Relaxed structures: Sc2NbVO7

In Sc2NbVO7, every V atom was replaced by Si, Ti or Mn. Each began in the structure of Sc2NbVO7, and the atoms and the lattice relaxed within its symmetry.

Sc2NbSiO7 (Cm), relaxed in PBEsol:
{"group": "Cm", "cell": {"a": 6.469, "b": 8.731, "c": 5.025, "beta": 101.31}, "sites": [["Nb", "2a", 0.2608, 0, 0.3905], ["O", "2a", 0.0795, 0.5, 0.3183], ["O", "2a", 0.3968, 0, 0.7675], ["O", "2a", 0.4826, 0.5, 0.466], ["O", "4b", 0.24, 0.1899, 0.2052], ["O", "4b", 0.2698, 0.344, 0.7796], ["Sc", "4b", 0.4939, 0.1887, 0.996], ["Si", "2a", 0.2729, 0.5, 0.5961]]}

Sc2NbSiO7 (Cm), relaxed in HSE06:
{"group": "Cm", "cell": {"a": 6.48, "b": 8.781, "c": 5.011, "beta": 101.72}, "sites": [["Nb", "2a", 0.2598, 0, 0.3882], ["O", "2a", 0.0795, 0.5, 0.3194], ["O", "2a", 0.396, 0, 0.7693], ["O", "2a", 0.4815, 0.5, 0.4652], ["O", "4b", 0.2394, 0.1893, 0.2052], ["O", "4b", 0.2712, 0.3459, 0.7797], ["Sc", "4b", 0.4935, 0.1883, 0.9962], ["Si", "2a", 0.275, 0.5, 0.5956]]}

Sc2TiNbO7 (Cm), relaxed in PBEsol:
{"group": "Cm", "cell": {"a": 6.268, "b": 8.926, "c": 5.308, "beta": 99.93}, "sites": [["Nb", "2a", 0.2631, 0, 0.3939], ["O", "2a", 0.0723, 0.5, 0.2563], ["O", "2a", 0.4266, 0, 0.7477], ["O", "2a", 0.4967, 0.5, 0.5011], ["O", "4b", 0.2313, 0.1808, 0.2069], ["O", "4b", 0.2694, 0.3215, 0.7942], ["Sc", "4b", 0.0028, 0.3142, 0.9948], ["Ti", "2a", 0.2344, 0.5, 0.609]]}

Sc2TiNbO7 (Cm), relaxed in HSE06:
{"group": "Cm", "cell": {"a": 6.257, "b": 8.993, "c": 5.324, "beta": 100.19}, "sites": [["Nb", "2a", 0.2619, 0, 0.3926], ["O", "2a", 0.0711, 0.5, 0.2567], ["O", "2a", 0.4272, 0, 0.7466], ["O", "2a", 0.497, 0.5, 0.501], ["O", "4b", 0.2301, 0.1785, 0.2053], ["O", "4b", 0.2702, 0.3233, 0.7964], ["Sc", "4b", 0.003, 0.3146, 0.9947], ["Ti", "2a", 0.2361, 0.5, 0.6103]]}

Sc2MnNbO7 (Cm), spin-polarized, relaxed in PBEsol:
{"group": "Cm", "cell": {"a": 6.218, "b": 9.083, "c": 5.237, "beta": 98.56}, "sites": [["Mn", "2a", 0.244, 0.5, 0.6339], ["Nb", "2a", 0.2593, 0, 0.3935], ["O", "2a", 0.0078, 0, 0.535], ["O", "2a", 0.0606, 0.5, 0.2531], ["O", "2a", 0.4498, 0, 0.7301], ["O", "4b", 0.2157, 0.1709, 0.1966], ["O", "4b", 0.2696, 0.3129, 0.7909], ["Sc", "4b", 0.004, 0.3135, 0.9897]]}

Sc2MnNbO7 (Cm), spin-polarized, relaxed in HSE06:
{"group": "Cm", "cell": {"a": 6.239, "b": 9.125, "c": 5.271, "beta": 98.7}, "sites": [["Mn", "2a", 0.2429, 0.5, 0.63], ["Nb", "2a", 0.2566, 0, 0.3917], ["O", "2a", 0.0093, 0, 0.5329], ["O", "2a", 0.0583, 0.5, 0.2511], ["O", "2a", 0.4505, 0, 0.724], ["O", "4b", 0.2147, 0.1691, 0.1975], ["O", "4b", 0.2713, 0.3145, 0.7981], ["Sc", "4b", 0.0052, 0.3135, 0.9895]]}

Sc2MnNbO7 (Cm), spin-polarized, relaxed in HISS:
{"group": "Cm", "cell": {"a": 6.232, "b": 9.093, "c": 5.252, "beta": 98.68}, "sites": [["Mn", "2a", 0.2431, 0.5, 0.6294], ["Nb", "2a", 0.2564, 0, 0.3929], ["O", "2a", 0.0095, 0, 0.533], ["O", "2a", 0.0579, 0.5, 0.2517], ["O", "2a", 0.4507, 0, 0.7239], ["O", "4b", 0.2154, 0.1687, 0.1976], ["O", "4b", 0.271, 0.3146, 0.7973], ["Sc", "4b", 0.0048, 0.3133, 0.9897]]}

Sc2NbSiO7 (Cm), held on the lattice of Sc2NbVO7, relaxed in r2SCAN:
{"group": "Cm", "cell": {"a": 6.398, "b": 8.921, "c": 5.274, "beta": 100.0}, "sites": [["Nb", "2a", 0.2648, 0, 0.3916], ["O", "2a", 0.0865, 0.5, 0.3366], ["O", "2a", 0.3973, 0, 0.76], ["O", "2a", 0.4876, 0.5, 0.4813], ["O", "4b", 0.2319, 0.181, 0.1928], ["O", "4b", 0.2715, 0.3472, 0.7824], ["Sc", "4b", 0.4916, 0.1876, 0.9878], ["Si", "2a", 0.2737, 0.5, 0.6045]]}

Sc2NbSiO7 (Cm), held on the lattice of Sc2NbVO7, relaxed in PBEsol:
{"group": "Cm", "cell": {"a": 6.327, "b": 8.884, "c": 5.255, "beta": 99.62}, "sites": [["Nb", "2a", 0.2653, 0, 0.3895], ["O", "2a", 0.0877, 0.5, 0.3316], ["O", "2a", 0.4034, 0, 0.7541], ["O", "2a", 0.49, 0.5, 0.4868], ["O", "4b", 0.2295, 0.1814, 0.1923], ["O", "4b", 0.2711, 0.3449, 0.7848], ["Sc", "4b", 0.4912, 0.1864, 0.988], ["Si", "2a", 0.2702, 0.5, 0.6078]]}

Sc2NbSiO7 (Cm), held on the lattice of Sc2NbVO7, relaxed in HSE06:
{"group": "Cm", "cell": {"a": 6.393, "b": 8.951, "c": 5.273, "beta": 100.22}, "sites": [["Nb", "2a", 0.2645, 0, 0.3886], ["O", "2a", 0.0864, 0.5, 0.3367], ["O", "2a", 0.4001, 0, 0.7584], ["O", "2a", 0.4885, 0.5, 0.4833], ["O", "4b", 0.2303, 0.1806, 0.1917], ["O", "4b", 0.2727, 0.3474, 0.7841], ["Sc", "4b", 0.4899, 0.1868, 0.9877], ["Si", "2a", 0.2747, 0.5, 0.606]]}
